Tetragonal GaAuSb from first principles

This crystal was built from LiAuSb (F-43m) by rearranging the Li and Au atoms into a pattern of space group P4/nmm, then replacing Li by Ga.

Method
LDA: plane-wave DFT (VASP), gave the structure
MACE-MPA-0: machine-learned potential, relaxed for itself
r2SCAN+rVV10: meta-GGA DFT (our DFT code), relaxed for itself
PBEsol: plane-wave DFT (our DFT code), relaxed for itself

Computing times, on virtual CPUs of a shared Intel Xeon (Granite Rapids) server
Method | k-points | One run
LDA (VASP) | 9×9×7 | not given
PBEsol (our DFT code) | 9×9×7 | 27 s on 1 CPU
r2SCAN+rVV10 (our DFT code) | 9×9×7 | 1.7 min on 1 CPU
MACE-MPA-0 | n/a | under 1 s on 1 CPU
One run is the wall time to compute the 6-atom cell from scratch, at fixed geometry with those k-points, plus any analysis of its bands, orbitals and charges, which differs between methods.

The cell's proportions changed by 35% as it relaxed. A machine-learned potential finds that this structure, once disturbed, distorts and gains at least 60 meV per atom. The density of states is a broadened average over interpolated bands, and can be 20% or more from the value at the Fermi level itself.

Structure
Tetragonal, P4/nmm (No. 129, origin choice 1), with a = 5.188 Å, c = 5.055 Å
Ga 2a (0, 0, 0)
Au 2b (0, 0, 1/2)
Sb 2c (1/2, 0, 0.270)

Properties
Method | Formation energy (eV/atom) | Volume per atom (Å³) | Density of states at E_F (states/eV per atom)
LDA | 0.070 | 22.67 | 0.51
MACE-MPA-0 | 0.005 | 24.33 | n/a
r2SCAN+rVV10 | n/a | 23.23 | 0.50
PBEsol | 0.064 | 23.19 | 0.53

It has no band gap in LDA.

Stability
At 0 K, MACE-MPA-0 finds a vibration that is very soft or unstable. In LDA it is unstable against its elements.